Relaxed structures: InGa5Al2Sb8

One point defect at a time was put into InGa5Al2Sb8: In-on-Al antisite (site 1 of 2); Sb vacancy (site 1 of 8); Ga interstitial. The perfect cell has 32 atoms. Its lattice was held, and the atoms relaxed.

InGa5Al2Sb8 (P1), relaxed in r2SCAN:
32
Lattice="-1.9159 -4.3757 7.3041 -1.9159 4.3757 7.3041 -12.9804 2.1879 -7.3075" pbc="T T T"
Ga -10.092 2.188 -3.965
In -14.238 2.188 -2.44
Sb -11.521 2.188 -1.717
Ga -7.306 2.188 -0.617
Ga -11.041 0 -0.274
Ga -11.041 4.376 -0.274
Sb -8.46 0 0.387
Ga -4.151 0 1.496
Sb -12.6 0 1.905
Sb -12.6 4.376 1.905
Sb -1.546 -0.001 2.099
Al -8.227 0 3.051
Al -8.227 4.375 3.051
Ga -12.008 2.188 3.339
Sb -5.629 0 3.726
Sb -9.424 -2.188 4.026
Sb -9.424 2.188 4.026
In -16.154 2.188 4.864
Ga -5.13 -2.187 5.176
Ga -5.13 2.188 5.176
Sb -13.437 2.188 5.587
Sb -2.587 -2.188 5.918
Sb -2.587 2.188 5.918
Ga -9.221 2.188 6.687
Sb -6.64 -2.188 7.373
Sb -6.64 2.188 7.373
Sb -10.376 0 7.691
Al -2.238 -2.188 8.524
Al -2.238 2.187 8.524
Ga -6.067 0 8.8
Sb -3.462 -0.001 9.403
Sb -7.545 0 11.03

InGa5Al2Sb8 (P1), relaxed in PBEsol:
32
Lattice="-1.9082 -4.364 7.2745 -1.9082 4.364 7.2745 -12.9166 2.182 -7.2749" pbc="T T T"
Ga -10.044 2.183 -3.945
In -14.167 2.182 -2.431
Sb -11.464 2.183 -1.706
Ga -7.273 2.182 -0.615
Ga -10.993 0.001 -0.269
Ga -10.993 4.365 -0.269
Sb -8.42 -0.001 0.382
Al -15.138 -0.001 1.218
Al -15.138 4.363 1.218
Ga -4.136 0 1.49
Sb -12.535 0.001 1.905
Sb -12.535 4.365 1.905
Sb -1.542 -0.001 2.086
Al -8.186 0 3.039
Al -8.186 4.364 3.039
Ga -11.952 2.183 3.329
Sb -5.598 0.001 3.715
Sb -9.379 -2.183 4.01
Sb -9.379 2.181 4.01
In -16.075 2.182 4.844
Ga -5.112 -2.181 5.158
Ga -5.112 2.183 5.158
Sb -13.373 2.183 5.569
Sb -2.575 -2.183 5.892
Sb -2.575 2.181 5.892
Ga -9.181 2.182 6.66
Sb -6.611 -2.181 7.346
Sb -6.611 2.183 7.346
Sb -10.329 -0.001 7.657
Ga -6.044 0 8.765
Sb -3.45 -0.001 9.361
Sb -7.506 0.001 10.99

A neutral In-on-Al antisite (site 1 of 2) in InGa5Al2Sb8 (P1), 32-atom cell, relaxed in r2SCAN:
32
Lattice="-1.9159 -4.3757 7.3041 -1.9159 4.3757 7.3041 -12.9804 2.1879 -7.3075" pbc="T T T"
Ga -10.065 2.171 -3.947
In -14.234 2.19 -2.438
Sb -11.52 2.188 -1.718
Ga -7.285 2.191 -0.608
Ga -11.007 0.002 -0.287
Ga -11.038 4.375 -0.275
Sb -8.439 0.001 0.38
In -15.191 -0.004 1.228
Ga -4.186 -0.012 1.496
Sb -12.474 -0.002 1.936
Sb -12.599 4.379 1.903
Sb -1.608 -0.08 2.128
Al -8.248 0.004 3.048
Al -8.227 4.372 3.048
Ga -11.994 2.206 3.352
Sb -5.659 0.009 3.723
Sb -9.406 -2.197 4.039
Sb -9.423 2.197 4.031
In -16.152 2.186 4.869
Ga -5.163 -2.186 5.152
Ga -5.129 2.187 5.177
Sb -13.437 2.189 5.588
Sb -2.619 -2.186 5.819
Sb -2.586 2.186 5.918
Ga -9.222 2.184 6.685
Sb -6.625 -2.185 7.378
Sb -6.653 2.186 7.362
Sb -10.376 -0.002 7.688
Al -2.237 2.189 8.523
Ga -6.088 0.013 8.801
Sb -3.513 0.077 9.434
Sb -7.56 -0.008 11.027

A neutral In-on-Al antisite (site 1 of 2) in InGa5Al2Sb8 (P1), 32-atom cell, relaxed in PBEsol:
32
Lattice="-1.9082 -4.364 7.2745 -1.9082 4.364 7.2745 -12.9166 2.182 -7.2749" pbc="T T T"
Ga -10.016 2.165 -3.931
In -14.163 2.187 -2.42
Sb -11.462 2.183 -1.709
Ga -7.253 2.186 -0.602
Ga -10.958 0.002 -0.287
Ga -10.988 4.363 -0.274
Sb -8.399 0.001 0.378
In -15.112 -0.006 1.231
Al -15.138 4.365 1.225
Ga -4.171 -0.011 1.484
Sb -12.409 -0.002 1.933
Sb -12.532 4.368 1.9
Sb -1.604 -0.077 2.12
Al -8.213 0.004 3.038
Al -8.188 4.359 3.039
Ga -11.941 2.201 3.338
Sb -5.63 0.01 3.706
Sb -9.361 -2.192 4.027
Sb -9.38 2.191 4.019
In -16.074 2.176 4.859
Ga -5.145 -2.179 5.124
Ga -5.109 2.18 5.152
Sb -13.372 2.183 5.569
Sb -2.607 -2.181 5.793
Sb -2.577 2.179 5.899
Ga -9.183 2.177 6.662
Sb -6.594 -2.178 7.347
Sb -6.622 2.18 7.332
Sb -10.328 -0.002 7.658
Ga -6.063 0.012 8.76
Sb -3.499 0.073 9.397
Sb -7.519 -0.009 10.982

A neutral Sb vacancy (site 1 of 8) in InGa5Al2Sb8 (P1), 32-atom cell, relaxed in r2SCAN:
31
Lattice="-1.9159 -4.3757 7.3041 -1.9159 4.3757 7.3041 -12.9804 2.1879 -7.3075" pbc="T T T"
Ga -10.202 2.172 -3.828
In -14.114 2.127 -2.364
Sb -11.409 2.035 -1.454
Ga -7.233 2.385 -0.763
Ga -11.132 4.392 -0.266
Ga -10.519 0.014 0.304
Ga -4.147 0.002 1.45
Sb -12.652 4.388 1.965
Sb -12.653 0.013 2.062
Sb -1.544 -0.016 2.147
Al -8.596 -0.001 2.522
Al -8.211 4.379 3.05
Sb -5.875 0.007 3.482
Ga -12.142 2.227 3.483
Sb -9.471 -2.166 3.915
Sb -9.485 2.171 3.9
Ga -5.195 -2.112 5.032
Ga -5.112 2.113 5.026
In -16.09 2.254 4.988
Sb -2.67 -2.149 5.928
Sb -2.549 2.156 5.869
Sb -13.352 2.37 5.854
Ga -9.05 1.882 6.487
Sb -6.61 -2.166 7.3
Sb -6.55 2.157 7.289
Sb -10.443 0.008 7.696
Al -2.268 -2.186 8.545
Al -2.27 2.177 8.499
Ga -6.019 -0.008 8.786
Sb -3.429 0.005 9.498
Sb -7.531 -0.003 10.988

A neutral Sb vacancy (site 1 of 8) in InGa5Al2Sb8 (P1), 32-atom cell, relaxed in PBEsol:
31
Lattice="-1.9082 -4.364 7.2745 -1.9082 4.364 7.2745 -12.9166 2.182 -7.2749" pbc="T T T"
Ga -10.09 2.207 -3.863
In -14.036 2.126 -2.352
Sb -11.335 2.087 -1.5
Ga -7.582 1.897 -0.55
Ga -11.049 4.431 -0.271
Ga -10.291 0.125 0.244
Al -15.111 0.015 1.234
Ga -4.121 0.048 1.435
Sb -12.574 4.398 1.941
Sb -12.502 0.047 1.975
Sb -1.523 -0.003 2.13
Al -8.53 0.013 2.545
Al -8.197 4.46 3.033
Ga -12.077 2.234 3.448
Sb -5.838 0.002 3.484
Sb -9.428 2.214 3.861
Sb -9.402 -2.1 4.004
Ga -5.103 2.118 5.008
In -15.974 2.293 4.977
Ga -5.245 -2.113 5.073
Sb -2.534 2.178 5.825
Sb -13.245 2.431 5.829
Sb -2.695 -2.127 5.903
Ga -8.96 1.731 6.406
Sb -6.762 -2.187 7.273
Sb -6.505 2.145 7.286
Sb -10.38 -0.052 7.666
Al -2.244 2.17 8.463
Ga -6.014 -0.065 8.732
Sb -3.424 -0.003 9.456
Sb -7.505 0.012 10.947

A neutral Ga interstitial in InGa5Al2Sb8 (P1), 32-atom cell, relaxed in r2SCAN:
33
Lattice="-1.9159 -4.3757 7.3041 -1.9159 4.3757 7.3041 -12.9804 2.1879 -7.3075" pbc="T T T"
Ga -10.085 2.178 -3.959
In -14.187 2.207 -2.434
Sb -11.481 2.19 -1.701
Ga -7.391 2.192 -0.635
Ga -11.026 0.001 -0.266
Ga -11.037 4.382 -0.261
Sb -8.454 -0.003 0.399
Al -15.115 -0.007 1.226
Al -15.174 4.372 1.204
Ga -4.181 0.037 1.451
Sb -12.541 -0.001 1.924
Sb -12.581 4.375 1.913
Sb -1.518 0.019 2.071
Al -8.236 -0.003 3.055
Al -8.233 4.385 3.055
Ga -11.986 2.197 3.349
Sb -5.632 0.008 3.744
Sb -9.425 -2.187 4.02
Sb -9.402 2.194 4.025
In -16.103 2.17 4.872
Ga -5.193 -2.189 5.245
Ga -5.117 2.186 5.192
Sb -13.398 2.192 5.6
Sb -2.578 -2.187 5.927
Sb -2.576 2.188 5.914
Ga -9.248 2.192 6.683
Sb -6.652 2.183 7.343
Sb -6.733 -2.185 7.363
Sb -10.376 0.011 7.703
Ga -6.089 -0.039 8.765
Sb -3.425 -0.028 9.378
Ga -5.288 2.178 10.326
Sb -7.55 -0.014 11.053

A neutral Ga interstitial in InGa5Al2Sb8 (P1), 32-atom cell, relaxed in PBEsol:
33
Lattice="-1.9082 -4.364 7.2745 -1.9082 4.364 7.2745 -12.9166 2.182 -7.2749" pbc="T T T"
Ga -10.037 2.167 -3.944
In -14.12 2.198 -2.419
Sb -11.422 2.183 -1.691
Ga -7.385 2.186 -0.64
Ga -10.978 -0.005 -0.268
Ga -10.995 4.372 -0.258
Sb -8.415 -0.01 0.395
Al -15.029 -0.003 1.236
Al -15.111 4.362 1.21
Ga -4.162 0.046 1.442
Sb -12.464 0.004 1.928
Sb -12.523 4.36 1.912
Sb -1.517 0.026 2.064
Al -8.191 -0.003 3.041
Al -8.176 4.373 3.041
Ga -11.921 2.196 3.344
Sb -5.594 0.003 3.724
Sb -9.377 -2.183 3.997
Sb -9.344 2.191 4.014
In -16.042 2.168 4.851
Ga -5.177 -2.179 5.228
Ga -5.1 2.177 5.168
Sb -13.344 2.184 5.576
Sb -2.572 -2.178 5.913
Sb -2.566 2.18 5.89
Ga -9.197 2.183 6.66
Sb -6.729 -2.182 7.328
Sb -6.611 2.177 7.33
Sb -10.332 0.015 7.67
Ga -6.067 -0.05 8.719
Sb -3.423 -0.03 9.334
Ga -5.236 2.175 10.298
Sb -7.493 -0.007 11.005
